AuCuIn2Bi4 (P3m1)

This crystal was modelled from AuCuIn2Sn4 (P3m1; itself made from AuSn by substitution) by replacing Sn by Bi.

How was it computed?
Structure relaxed by r2SCAN in the program VASP. Relaxed separately: PBEsol (GPAW), the machine-learned potential PET-MAD-S 1.6 and BEEF-vdW (VASP).

Computing times, on virtual CPUs of a shared Intel Xeon server
Method | k-points | One run
r2SCAN (VASP) | 9×9×3 | not given
r2SCAN (GPAW) | 9×9×3 | 2.5 min on 8 CPUs
PBEsol (GPAW) | 9×9×3 | 1.7 min on 4 CPUs
BEEF-vdW (VASP) | 9×9×3 | not given
revTPSS (VASP) | 9×9×3 | not given
PET-MAD-S 1.6 | n/a | under 1 s on 1 CPU
One run is the wall time to compute the 8-atom cell from scratch, at fixed geometry with those k-points, plus any analysis of its bands, orbitals and charges, which differs between methods.

BEEF-vdW is a GGA with nonlocal correlation for dispersion forces, fitted with surface chemistry in mind. The density of states is a broadened average over interpolated bands, and can be 20% or more from the value at the Fermi level itself.

Where are the atoms?
data_AuCuIn2Bi4
_symmetry_space_group_name_H-M 'P3m1'
_symmetry_Int_Tables_number 156
_cell_length_a 4.528
_cell_length_b 4.528
_cell_length_c 12.392
_cell_angle_alpha 90
_cell_angle_beta 90
_cell_angle_gamma 120
loop_
_atom_site_label
_atom_site_fract_x
_atom_site_fract_y
_atom_site_fract_z
Cu1 0 0 0.7559
In1 0 0 0.2394
In2 0 0 0.5208
Bi1 0.6667 0.3333 0.3814
Bi2 0.3333 0.6667 0.0825
Bi3 0.6667 0.3333 0.8648
Bi4 0.3333 0.6667 0.6749
Au1 0 0 0.9803

What is known of its stability?
At 0 K, PET-MAD-S 1.6 finds no imaginary vibration in a supercell of 32 atoms. In r2SCAN it is unstable against its elements.

What does the calculation predict?
Formation energy (eV/atom): r2SCAN gives 0.052, PBEsol gives 0.031, PET-MAD-S 1.6 gives 0.031, BEEF-vdW gives 0.065
Volume per atom (Å³): r2SCAN gives 27.50, PBEsol gives 26.74, PET-MAD-S 1.6 gives 27.37, BEEF-vdW gives 29.50
Bulk modulus (GPa): PET-MAD-S 1.6 gives 60
Density of states at E_F (states/eV per atom): r2SCAN gives 0.47, PBEsol gives 0.49, BEEF-vdW gives 0.54

It has no band gap in r2SCAN.